Relaxed structures: CuAl

Biaxial strain was applied to CuAl in the (001) plane. Positive strain is tensile. The atoms and the rest of the lattice relaxed, so that the only stress is the imposed one.

CuAl (Pm-3m), relaxed in BEEF-vdW (VASP):
{"group": "Pm-3m", "cell": {"a": 3.003}, "sites": [["Al", "1b", 0.5, 0.5, 0.5], ["Cu", "1a", 0, 0, 0]]}

CuAl (Pm-3m), +0.8% biaxial strain in the (001) plane, relaxed in r2SCAN (our DFT code) (doubtful: the k-mesh, or the interpolation on it, may be too coarse):
{"group": "P4/mmm", "cell": {"a": 2.98, "c": 2.881}, "sites": [["Al", "1d", 0.5, 0.5, 0.5], ["Cu", "1a", 0, 0, 0]]}

CuAl (Pm-3m), +0.8% biaxial strain in the (001) plane, relaxed in PBEsol (GPAW) (doubtful: the k-mesh, or the interpolation on it, may be too coarse):
{"group": "P4/mmm", "cell": {"a": 2.988, "c": 2.884}, "sites": [["Al", "1d", 0.5, 0.5, 0.5], ["Cu", "1a", 0, 0, 0]]}

CuAl (Pm-3m), +0.8% biaxial strain in the (001) plane, relaxed in LDA (VASP) (doubtful: the k-mesh, or the interpolation on it, may be too coarse):
{"group": "P4/mmm", "cell": {"a": 2.953, "c": 2.851}, "sites": [["Al", "1d", 0.5, 0.5, 0.5], ["Cu", "1a", 0, 0, 0]]}

CuAl (Pm-3m), +0.8% biaxial strain in the (001) plane, relaxed in BEEF-vdW (VASP) (doubtful: the k-mesh, or the interpolation on it, may be too coarse):
{"group": "P4/mmm", "cell": {"a": 3.027, "c": 2.913}, "sites": [["Al", "1d", 0.5, 0.5, 0.5], ["Cu", "1a", 0, 0, 0]]}

CuAl (Pm-3m), +0.8% biaxial strain in the (001) plane, relaxed in rSCAN (VASP) (doubtful: the k-mesh, or the interpolation on it, may be too coarse):
{"group": "P4/mmm", "cell": {"a": 2.981, "c": 2.871}, "sites": [["Al", "1d", 0.5, 0.5, 0.5], ["Cu", "1a", 0, 0, 0]]}

CuAl (Pm-3m), +0.8% biaxial strain in the (001) plane, relaxed in HSE06 (our DFT code):
{"group": "P4/mmm", "cell": {"a": 3.009, "c": 2.949}, "sites": [["Al", "1d", 0.5, 0.5, 0.5], ["Cu", "1a", 0, 0, 0]]}

CuAl (Pm-3m), +0.8% biaxial strain in the (001) plane, relaxed in HISS (our DFT code):
{"group": "P4/mmm", "cell": {"a": 2.999, "c": 2.941}, "sites": [["Al", "1d", 0.5, 0.5, 0.5], ["Cu", "1a", 0, 0, 0]]}

CuAl (Pm-3m), +1.6% biaxial strain in the (001) plane, relaxed in r2SCAN (our DFT code):
{"group": "P4/mmm", "cell": {"a": 3.004, "c": 2.848}, "sites": [["Al", "1d", 0.5, 0.5, 0.5], ["Cu", "1a", 0, 0, 0]]}

CuAl (Pm-3m), +1.6% biaxial strain in the (001) plane, relaxed in PBEsol (GPAW):
{"group": "P4/mmm", "cell": {"a": 3.012, "c": 2.847}, "sites": [["Al", "1d", 0.5, 0.5, 0.5], ["Cu", "1a", 0, 0, 0]]}

CuAl (Pm-3m), +1.6% biaxial strain in the (001) plane, relaxed in LDA (VASP):
{"group": "P4/mmm", "cell": {"a": 2.977, "c": 2.817}, "sites": [["Al", "1d", 0.5, 0.5, 0.5], ["Cu", "1a", 0, 0, 0]]}

CuAl (Pm-3m), +1.6% biaxial strain in the (001) plane, relaxed in BEEF-vdW (VASP):
{"group": "P4/mmm", "cell": {"a": 3.051, "c": 2.872}, "sites": [["Al", "1d", 0.5, 0.5, 0.5], ["Cu", "1a", 0, 0, 0]]}

CuAl (Pm-3m), +1.6% biaxial strain in the (001) plane, relaxed in rSCAN (VASP):
{"group": "P4/mmm", "cell": {"a": 3.005, "c": 2.838}, "sites": [["Al", "1d", 0.5, 0.5, 0.5], ["Cu", "1a", 0, 0, 0]]}

CuAl (Pm-3m), +1.6% biaxial strain in the (001) plane, relaxed in HSE06 (our DFT code):
{"group": "P4/mmm", "cell": {"a": 3.033, "c": 2.897}, "sites": [["Al", "1d", 0.5, 0.5, 0.5], ["Cu", "1a", 0, 0, 0]]}

CuAl (Pm-3m), +1.6% biaxial strain in the (001) plane, relaxed in HISS (our DFT code):
{"group": "P4/mmm", "cell": {"a": 3.023, "c": 2.887}, "sites": [["Al", "1d", 0.5, 0.5, 0.5], ["Cu", "1a", 0, 0, 0]]}

CuAl (Pm-3m), +2.4% biaxial strain in the (001) plane, relaxed in r2SCAN (our DFT code):
{"group": "P4/mmm", "cell": {"a": 3.028, "c": 2.819}, "sites": [["Al", "1d", 0.5, 0.5, 0.5], ["Cu", "1a", 0, 0, 0]]}

CuAl (Pm-3m), +2.4% biaxial strain in the (001) plane, relaxed in PBEsol (GPAW):
{"group": "P4/mmm", "cell": {"a": 3.035, "c": 2.815}, "sites": [["Al", "1d", 0.5, 0.5, 0.5], ["Cu", "1a", 0, 0, 0]]}

CuAl (Pm-3m), +2.4% biaxial strain in the (001) plane, relaxed in LDA (VASP):
{"group": "P4/mmm", "cell": {"a": 3.0, "c": 2.785}, "sites": [["Al", "1d", 0.5, 0.5, 0.5], ["Cu", "1a", 0, 0, 0]]}

CuAl (Pm-3m), +2.4% biaxial strain in the (001) plane, relaxed in BEEF-vdW (VASP):
{"group": "P4/mmm", "cell": {"a": 3.075, "c": 2.84}, "sites": [["Al", "1d", 0.5, 0.5, 0.5], ["Cu", "1a", 0, 0, 0]]}

CuAl (Pm-3m), +2.4% biaxial strain in the (001) plane, relaxed in rSCAN (VASP):
{"group": "P4/mmm", "cell": {"a": 3.028, "c": 2.811}, "sites": [["Al", "1d", 0.5, 0.5, 0.5], ["Cu", "1a", 0, 0, 0]]}

CuAl (Pm-3m), +2.4% biaxial strain in the (001) plane, relaxed in HSE06 (our DFT code):
{"group": "P4/mmm", "cell": {"a": 3.057, "c": 2.85}, "sites": [["Al", "1d", 0.5, 0.5, 0.5], ["Cu", "1a", 0, 0, 0]]}

CuAl (Pm-3m), +2.4% biaxial strain in the (001) plane, relaxed in HISS (our DFT code):
{"group": "P4/mmm", "cell": {"a": 3.047, "c": 2.842}, "sites": [["Al", "1d", 0.5, 0.5, 0.5], ["Cu", "1a", 0, 0, 0]]}

CuAl (Pm-3m), +2.4% biaxial strain in the (001) plane, other dimensions held, relaxed in r2SCAN (our DFT code):
{"group": "P4/mmm", "cell": {"a": 3.028, "c": 2.957}, "sites": [["Al", "1d", 0.5, 0.5, 0.5], ["Cu", "1a", 0, 0, 0]]}

CuAl (Pm-3m), +2.4% biaxial strain in the (001) plane, other dimensions held, relaxed in PBEsol (GPAW):
{"group": "P4/mmm", "cell": {"a": 3.035, "c": 2.964}, "sites": [["Al", "1d", 0.5, 0.5, 0.5], ["Cu", "1a", 0, 0, 0]]}

CuAl (Pm-3m), +2.4% biaxial strain in the (001) plane, other dimensions held, relaxed in LDA (VASP):
{"group": "P4/mmm", "cell": {"a": 3.0, "c": 2.93}, "sites": [["Al", "1d", 0.5, 0.5, 0.5], ["Cu", "1a", 0, 0, 0]]}

CuAl (Pm-3m), +2.4% biaxial strain in the (001) plane, other dimensions held, relaxed in BEEF-vdW (VASP):
{"group": "P4/mmm", "cell": {"a": 3.075, "c": 3.003}, "sites": [["Al", "1d", 0.5, 0.5, 0.5], ["Cu", "1a", 0, 0, 0]]}

CuAl (Pm-3m), +2.4% biaxial strain in the (001) plane, other dimensions held, relaxed in rSCAN (VASP):
{"group": "P4/mmm", "cell": {"a": 3.028, "c": 2.957}, "sites": [["Al", "1d", 0.5, 0.5, 0.5], ["Cu", "1a", 0, 0, 0]]}

CuAl (Pm-3m), +2.4% biaxial strain in the (001) plane, other dimensions held, relaxed in HSE06 (our DFT code):
{"group": "P4/mmm", "cell": {"a": 3.057, "c": 2.985}, "sites": [["Al", "1d", 0.5, 0.5, 0.5], ["Cu", "1a", 0, 0, 0]]}

CuAl (Pm-3m), +2.4% biaxial strain in the (001) plane, other dimensions held, relaxed in HISS (our DFT code):
{"group": "P4/mmm", "cell": {"a": 3.047, "c": 2.976}, "sites": [["Al", "1d", 0.5, 0.5, 0.5], ["Cu", "1a", 0, 0, 0]]}
